Relaxed structures: Y4SiSeS2

In Y4SiSeS2, one Y atom in 16 (next to 3 S, 1 Se and 2 Si) was replaced by Zr, Lu or Hf. All runs used one cell of 32 atoms, in which the atoms and the lattice relaxed.

Zr substituting for Y (next to 3 S, 1 Se and 2 Si) in Y4SiSeS2 (P2/m), 1 in 16, relaxed in r2SCAN:
32
Lattice="4.5821 0 6.5941 -6.9014 7.9841 -0.0105 -6.9014 -7.9841 -0.0105" pbc="T T T"
Si -6.883 -7.935 0.012
Si -6.883 -4.041 0.012
S -10.351 -2.001 -0.008
S -3.449 -1.991 0.003
Si -6.906 -0.011 -0.008
S -10.383 1.996 0.01
S -3.451 1.996 -0.001
Si -6.906 4.003 -0.008
Zr -5.772 -5.988 1.436
Y -9.241 0.019 1.547
Y -9.241 3.973 1.547
Y -9.197 -4.016 1.554
Y -5.738 -2.013 1.596
Y -2.296 0.024 1.564
Y -5.744 1.996 1.579
Y -5.738 6.005 1.596
S -4.641 -7.94 3.255
S -4.641 -4.036 3.255
Se -8.059 -1.987 3.284
Se -1.157 -2.005 3.295
S -4.602 -0.015 3.29
Se -8.06 1.996 3.283
Se -1.096 1.996 3.263
S -4.602 4.007 3.29
Y -3.496 -5.988 4.972
Y -3.462 -2.042 5.009
Y -6.901 0.027 5.043
Y -0.004 0.006 5.03
Y -3.494 1.996 5.001
Y -0.004 3.986 5.03
Y -3.462 6.034 5.009
Y 0 -4.019 5.053

Zr substituting for Y (next to 3 S, 1 Se and 2 Si) in Y4SiSeS2 (P2/m), 1 in 16, relaxed in PBEsol:
32
Lattice="4.5215 0 6.4958 -6.811 7.878 -0.0098 -6.811 -7.878 -0.0098" pbc="T T T"
Si -6.79 -7.824 0.016
Si -6.79 -3.993 0.016
S -10.215 -1.974 -0.007
S -3.404 -1.965 0.003
Si -6.817 -0.013 -0.008
S -10.246 1.969 0.006
S -3.405 1.969 -0.001
Si -6.817 3.952 -0.008
Zr -5.655 -5.908 1.461
Y -9.101 -3.958 1.543
Y -9.141 0.019 1.536
Y -9.141 3.92 1.536
Y -5.648 -1.987 1.591
Y -2.29 0.019 1.552
Y -5.651 1.969 1.577
Y -5.648 5.926 1.591
S -4.586 -7.829 3.204
S -4.586 -3.988 3.204
Se -7.954 -1.96 3.236
Se -1.143 -1.979 3.246
S -4.542 -0.016 3.242
Se -7.955 1.969 3.237
Se -1.082 1.969 3.211
S -4.542 3.955 3.242
Y -3.467 -5.908 4.878
Y -3.436 -2.016 4.912
Y 0.012 0.005 4.945
Y -3.465 1.969 4.907
Y 0.012 3.934 4.945
Y -3.436 5.955 4.912
Y 0.022 -3.96 4.961
Y -6.789 0.021 4.951

Zr substituting for Y (next to 3 S, 1 Se and 2 Si) in Y4SiSeS2 (P2/m), 1 in 16, relaxed in HSE06:
32
Lattice="4.562 0 6.5664 -6.8738 7.9591 -0.0086 -6.8738 -7.9591 -0.0086" pbc="T T T"
Si -6.854 -7.908 0.015
Si -6.854 -4.031 0.015
S -10.309 -1.995 -0.005
S -3.436 -1.984 0.004
Si -6.88 -0.012 -0.006
S -10.341 1.99 0.01
S -3.437 1.99 0.001
Si -6.88 3.992 -0.006
Zr -5.734 -5.969 1.437
Y -9.214 0.025 1.543
Y -9.214 3.955 1.543
Y -9.161 -4.007 1.551
Y -5.715 -2.008 1.591
Y -2.287 0.028 1.56
Y -5.721 1.99 1.576
Y -5.715 5.988 1.591
S -4.627 -7.912 3.242
S -4.627 -4.026 3.242
Se -1.09 1.99 3.249
Se -8.027 -1.979 3.272
Se -1.154 -2.001 3.281
S -4.583 -0.018 3.277
Se -8.029 1.99 3.272
S -4.583 3.998 3.277
Y -3.484 -5.969 4.952
Y 0.002 -4.012 5.034
Y -3.448 -2.039 4.991
Y -6.871 0.032 5.025
Y -0.004 0.008 5.007
Y -3.488 1.99 4.983
Y -0.004 3.972 5.007
Y -3.448 6.019 4.991

Lu substituting for Y (next to 3 S, 1 Se and 2 Si) in Y4SiSeS2 (P2/m), 1 in 16, relaxed in r2SCAN:
32
Lattice="4.5896 0 6.597 -6.9184 8.0114 -0.0066 -6.9184 -8.0114 -0.0066" pbc="T T T"
Si -6.908 -7.992 0.008
Si -6.908 -4.025 0.008
S -10.376 -2.005 -0.009
S -3.457 -2.001 -0.003
S -10.403 2.003 0.014
S -3.459 2.003 -0.002
Y -9.237 -0.001 1.549
Y -9.237 4.006 1.549
Lu -5.77 -6.009 1.563
Y -9.238 -4.005 1.552
Y -5.756 -2.006 1.589
Y -2.32 -0.001 1.558
Y -5.758 2.003 1.586
Y -5.756 6.012 1.589
S -4.64 -7.974 3.267
S -4.64 -4.043 3.267
Se -8.084 -2.001 3.291
Se -1.165 -2.005 3.297
S -4.621 -0.003 3.296
Se -8.081 2.003 3.29
Se -1.134 2.003 3.279
S -4.621 4.009 3.296
Y -3.491 -6.009 4.995
Y -0.007 -4.004 5.038
Y -3.487 -2.016 5.002
Y -6.925 -0.001 5.031
Y -0.01 0 5.036
Y -3.487 2.003 4.996
Y -0.01 4.006 5.036
Y -3.487 6.022 5.002
Si -2.331 -0.003 6.589
Si -2.331 4.009 6.589

Lu substituting for Y (next to 3 S, 1 Se and 2 Si) in Y4SiSeS2 (P2/m), 1 in 16, relaxed in PBEsol:
32
Lattice="4.5291 0 6.5062 -6.8273 7.9023 -0.0065 -6.8273 -7.9023 -0.0065" pbc="T T T"
Si -6.817 -7.883 0.008
Si -6.817 -3.97 0.008
S -10.239 -1.977 -0.009
S -3.412 -1.974 -0.003
S -10.263 1.976 0.011
S -3.413 1.976 -0.002
Y -9.136 -3.95 1.541
Y -9.135 -0.001 1.538
Y -2.308 -0.001 1.548
Y -9.135 3.952 1.538
Lu -5.675 -5.927 1.564
Y -5.665 -1.98 1.586
Y -5.667 1.976 1.584
Y -5.665 5.931 1.586
S -4.579 -7.866 3.223
S -4.579 -3.988 3.223
Se -7.977 -1.974 3.245
Se -7.975 1.976 3.245
Se -1.121 1.976 3.235
Se -1.15 -1.978 3.252
S -4.56 -0.004 3.251
S -4.56 3.955 3.251
Y -3.46 -5.927 4.907
Y -3.457 -1.991 4.912
Y -3.457 1.976 4.908
Y -3.457 5.942 4.912
Y 0.012 -3.95 4.958
Y -6.815 -0.001 4.951
Y 0.009 -0.001 4.956
Y 0.009 3.952 4.956
Si -2.3 -0.004 6.498
Si -2.3 3.955 6.498

Lu substituting for Y (next to 3 S, 1 Se and 2 Si) in Y4SiSeS2 (P2/m), 1 in 16, relaxed in HSE06:
32
Lattice="4.5735 0 6.5738 -6.8957 7.9912 -0.0055 -6.8957 -7.9912 -0.0055" pbc="T T T"
Si -6.889 -7.979 0.005
Si -6.889 -4.008 0.005
S -10.342 -1.999 -0.008
S -3.446 -1.997 -0.002
S -10.363 1.998 0.011
S -3.447 1.998 -0.002
Y -9.212 -3.994 1.548
Y -9.209 -0.002 1.546
Y -9.209 3.997 1.546
Lu -5.751 -5.993 1.561
Y -5.737 -2 1.584
Y -2.317 -0.002 1.554
Y -5.738 1.998 1.582
Y -5.737 5.995 1.584
S -4.622 -7.96 3.262
S -4.622 -4.027 3.262
Se -8.058 -1.997 3.281
Se -1.162 -1.999 3.286
S -4.607 -0.002 3.285
Se -8.056 1.998 3.28
Se -1.137 1.998 3.272
S -4.607 3.998 3.285
Y -3.48 -5.993 4.979
Y -0.005 -3.993 5.018
Y -3.478 -2.006 4.984
Y -6.901 -0.003 5.013
Y -0.008 -0.001 5.02
Y -3.477 1.998 4.979
Y -0.008 3.997 5.02
Y -3.478 6.002 4.984
Si -2.323 -0.002 6.567
Si -2.323 3.998 6.567

Hf substituting for Y (next to 3 S, 1 Se and 2 Si) in Y4SiSeS2 (P2/m), 1 in 16, relaxed in r2SCAN:
32
Lattice="4.5769 0 6.5879 -6.8943 7.9793 -0.01 -6.8943 -7.9793 -0.01" pbc="T T T"
Si -6.87 -7.924 0.019
Si -6.87 -4.045 0.019
S -10.338 -1.999 -0.006
S -3.443 -1.991 0.004
Si -6.9 -0.012 -0.01
S -10.398 1.995 0.037
S -3.447 1.995 0.002
Si -6.9 4.001 -0.01
Hf -5.786 -5.984 1.416
Y -9.224 0.012 1.548
Y -9.224 3.978 1.548
Y -9.193 -4.01 1.554
Y -5.73 -2.008 1.596
Y -2.298 0.02 1.564
Y -5.738 1.995 1.578
Y -5.73 5.998 1.596
S -4.649 -7.904 3.23
S -4.649 -4.065 3.23
Se -1.069 1.995 3.248
Se -8.051 -1.988 3.285
Se -1.156 -2.002 3.295
S -4.595 -0.015 3.29
Se -8.05 1.995 3.283
S -4.595 4.005 3.29
Y -3.492 -5.984 4.97
Y 0.004 -4.01 5.046
Y -3.459 -2.042 5.007
Y -6.89 0.021 5.036
Y -0.002 0.003 5.031
Y -3.492 1.995 4.997
Y -0.002 3.987 5.031
Y -3.459 6.032 5.007

Hf substituting for Y (next to 3 S, 1 Se and 2 Si) in Y4SiSeS2 (P2/m), 1 in 16, relaxed in PBEsol:
32
Lattice="4.5171 0 6.4899 -6.8056 7.8753 -0.009 -6.8056 -7.8753 -0.009" pbc="T T T"
Si -6.78 -7.817 0.023
Si -6.78 -3.996 0.023
S -10.205 -1.973 -0.005
S -3.399 -1.965 0.004
Si -6.812 -0.014 -0.009
S -10.257 1.969 0.029
S -3.402 1.969 0.002
Si -6.812 3.951 -0.009
Hf -5.668 -5.906 1.445
Y -9.099 -3.952 1.543
Y -9.126 0.012 1.538
Y -9.126 3.926 1.538
Y -5.641 -1.983 1.591
Y -2.293 0.015 1.552
Y -5.647 1.969 1.577
Y -5.641 5.921 1.591
S -4.594 -7.796 3.181
S -4.594 -4.017 3.181
Se -7.948 -1.961 3.237
Se -1.143 -1.976 3.246
S -4.537 -0.016 3.242
Se -7.947 1.969 3.237
Se -1.061 1.969 3.2
S -4.537 3.953 3.242
Y -3.462 -5.906 4.877
Y -3.435 -2.018 4.909
Y -6.78 0.015 4.947
Y 0.014 0.002 4.946
Y -3.463 1.969 4.904
Y 0.014 3.936 4.946
Y -3.435 5.955 4.909
Y 0.025 -3.953 4.956

Hf substituting for Y (next to 3 S, 1 Se and 2 Si) in Y4SiSeS2 (P2/m), 1 in 16, relaxed in HSE06:
32
Lattice="4.558 0 6.5615 -6.8687 7.9561 -0.008 -6.8687 -7.9561 -0.008" pbc="T T T"
Si -6.846 -7.904 0.019
Si -6.846 -4.031 0.019
S -10.3 -1.993 -0.003
S -3.431 -1.985 0.005
Si -6.874 -0.012 -0.007
S -10.353 1.989 0.035
S -3.434 1.989 0.003
Si -6.874 3.99 -0.007
Hf -5.752 -5.967 1.422
Y -9.197 0.016 1.545
Y -9.197 3.962 1.545
Y -9.16 -4.001 1.551
Y -5.709 -2.003 1.591
Y -2.292 0.023 1.559
Y -5.716 1.989 1.576
Y -5.709 5.981 1.591
S -4.635 -7.88 3.22
S -4.635 -4.054 3.22
Se -1.068 1.989 3.238
Se -8.022 -1.981 3.274
Se -1.153 -1.997 3.282
S -4.579 -0.017 3.278
Se -8.022 1.989 3.273
S -4.579 3.995 3.278
Y -3.481 -5.967 4.952
Y 0.006 -4.003 5.027
Y -3.448 -2.037 4.989
Y -6.863 0.025 5.019
Y -0.001 0.004 5.011
Y -3.485 1.989 4.979
Y -0.001 3.974 5.011
Y -3.448 6.015 4.989
